Relaxed structures: Cs2NaInH6

In Cs2NaInH6, every In atom was replaced by Al, Sc or Ga. Each began in the structure of Cs2NaInH6, and the atoms and the lattice relaxed within its symmetry.

Cs2NaInH6 (Fm-3m), relaxed in LDA (our DFT code):
{"group": "Fm-3m", "cell": {"a": 8.582}, "sites": [["Cs", "8c", 0.25, 0.25, 0.25], ["H", "24e", 0, 0, 0.2729], ["In", "4b", 0, 0, 0.5], ["Na", "4a", 0, 0, 0]]}

Cs2NaInH6 (Fm-3m), relaxed in r2SCAN+D3(BJ) (our DFT code):
{"group": "Fm-3m", "cell": {"a": 8.782}, "sites": [["Cs", "8c", 0.25, 0.25, 0.25], ["H", "24e", 0, 0, 0.2758], ["In", "4b", 0, 0, 0.5], ["Na", "4a", 0, 0, 0]]}

Cs2NaInH6 (Fm-3m), relaxed in MS-PBEl (VASP):
{"group": "Fm-3m", "cell": {"a": 9.014}, "sites": [["Cs", "8c", 0.25, 0.25, 0.25], ["H", "24e", 0, 0, 0.2794], ["In", "4b", 0, 0, 0.5], ["Na", "4a", 0, 0, 0]]}

Cs2NaAlH6 (Fm-3m), relaxed in r2SCAN (our DFT code):
{"group": "Fm-3m", "cell": {"a": 8.591}, "sites": [["Al", "4b", 0, 0, 0.5], ["Cs", "8c", 0.25, 0.25, 0.25], ["H", "24e", 0, 0, 0.2916], ["Na", "4a", 0, 0, 0]]}

Cs2NaAlH6 (Fm-3m), relaxed in LDA (our DFT code):
{"group": "Fm-3m", "cell": {"a": 8.337}, "sites": [["Al", "4b", 0, 0, 0.5], ["Cs", "8c", 0.25, 0.25, 0.25], ["H", "24e", 0, 0, 0.2863], ["Na", "4a", 0, 0, 0]]}

Cs2NaAlH6 (Fm-3m), relaxed in r2SCAN+D3(BJ) (our DFT code):
{"group": "Fm-3m", "cell": {"a": 8.52}, "sites": [["Al", "4b", 0, 0, 0.5], ["Cs", "8c", 0.25, 0.25, 0.25], ["H", "24e", 0, 0, 0.2905], ["Na", "4a", 0, 0, 0]]}

Cs2NaAlH6 (Fm-3m), relaxed in MS-PBEl (VASP):
{"group": "Fm-3m", "cell": {"a": 8.735}, "sites": [["Al", "4b", 0, 0, 0.5], ["Cs", "8c", 0.25, 0.25, 0.25], ["H", "24e", 0, 0, 0.2936], ["Na", "4a", 0, 0, 0]]}

Cs2NaScH6 (Fm-3m), relaxed in LDA (our DFT code):
{"group": "Fm-3m", "cell": {"a": 8.706}, "sites": [["Cs", "8c", 0.25, 0.25, 0.25], ["H", "24e", 0, 0, 0.2707], ["Na", "4a", 0, 0, 0], ["Sc", "4b", 0, 0, 0.5]]}

Cs2NaScH6 (Fm-3m), relaxed in r2SCAN+D3(BJ) (our DFT code):
{"group": "Fm-3m", "cell": {"a": 8.924}, "sites": [["Cs", "8c", 0.25, 0.25, 0.25], ["H", "24e", 0, 0, 0.2743], ["Na", "4a", 0, 0, 0], ["Sc", "4b", 0, 0, 0.5]]}

Cs2NaScH6 (Fm-3m), relaxed in MS-PBEl (VASP):
{"group": "Fm-3m", "cell": {"a": 9.182}, "sites": [["Cs", "8c", 0.25, 0.25, 0.25], ["H", "24e", 0, 0, 0.2777], ["Na", "4a", 0, 0, 0], ["Sc", "4b", 0, 0, 0.5]]}

Cs2NaGaH6 (Fm-3m), relaxed in r2SCAN (our DFT code):
{"group": "Fm-3m", "cell": {"a": 8.578}, "sites": [["Cs", "8c", 0.25, 0.25, 0.25], ["Ga", "4b", 0, 0, 0.5], ["H", "24e", 0, 0, 0.2909], ["Na", "4a", 0, 0, 0]]}

Cs2NaGaH6 (Fm-3m), relaxed in PBEsol (VASP):
{"group": "Fm-3m", "cell": {"a": 8.462}, "sites": [["Cs", "8c", 0.25, 0.25, 0.25], ["Ga", "4b", 0, 0, 0.5], ["H", "24e", 0, 0, 0.2882], ["Na", "4a", 0, 0, 0]]}

Cs2NaGaH6 (Fm-3m), relaxed in LDA (our DFT code):
{"group": "Fm-3m", "cell": {"a": 8.32}, "sites": [["Cs", "8c", 0.25, 0.25, 0.25], ["Ga", "4b", 0, 0, 0.5], ["H", "24e", 0, 0, 0.2864], ["Na", "4a", 0, 0, 0]]}

Cs2NaGaH6 (Fm-3m), relaxed in r2SCAN+D3(BJ) (our DFT code):
{"group": "Fm-3m", "cell": {"a": 8.507}, "sites": [["Cs", "8c", 0.25, 0.25, 0.25], ["Ga", "4b", 0, 0, 0.5], ["H", "24e", 0, 0, 0.2898], ["Na", "4a", 0, 0, 0]]}

Cs2NaGaH6 (Fm-3m), relaxed in MS-PBEl (VASP):
{"group": "Fm-3m", "cell": {"a": 8.729}, "sites": [["Cs", "8c", 0.25, 0.25, 0.25], ["Ga", "4b", 0, 0, 0.5], ["H", "24e", 0, 0, 0.2925], ["Na", "4a", 0, 0, 0]]}

Cs2NaGaH6 (Fm-3m), held on the lattice of Cs2NaInH6, relaxed in r2SCAN (our DFT code):
{"group": "Fm-3m", "cell": {"a": 8.854}, "sites": [["Cs", "8c", 0.25, 0.25, 0.25], ["Ga", "4b", 0, 0, 0.5], ["H", "24e", 0, 0, 0.2952], ["Na", "4a", 0, 0, 0]]}

Cs2NaGaH6 (Fm-3m), held on the lattice of Cs2NaInH6, relaxed in PBEsol (VASP):
{"group": "Fm-3m", "cell": {"a": 8.731}, "sites": [["Cs", "8c", 0.25, 0.25, 0.25], ["Ga", "4b", 0, 0, 0.5], ["H", "24e", 0, 0, 0.2924], ["Na", "4a", 0, 0, 0]]}

Cs2NaGaH6 (Fm-3m), held on the lattice of Cs2NaInH6, relaxed in LDA (our DFT code):
{"group": "Fm-3m", "cell": {"a": 8.581}, "sites": [["Cs", "8c", 0.25, 0.25, 0.25], ["Ga", "4b", 0, 0, 0.5], ["H", "24e", 0, 0, 0.2906], ["Na", "4a", 0, 0, 0]]}

Cs2NaGaH6 (Fm-3m), held on the lattice of Cs2NaInH6, relaxed in r2SCAN+D3(BJ) (our DFT code):
{"group": "Fm-3m", "cell": {"a": 8.782}, "sites": [["Cs", "8c", 0.25, 0.25, 0.25], ["Ga", "4b", 0, 0, 0.5], ["H", "24e", 0, 0, 0.294], ["Na", "4a", 0, 0, 0]]}

Cs2NaGaH6 (Fm-3m), held on the lattice of Cs2NaInH6, relaxed in MS-PBEl (VASP):
{"group": "Fm-3m", "cell": {"a": 9.015}, "sites": [["Cs", "8c", 0.25, 0.25, 0.25], ["Ga", "4b", 0, 0, 0.5], ["H", "24e", 0, 0, 0.2971], ["Na", "4a", 0, 0, 0]]}
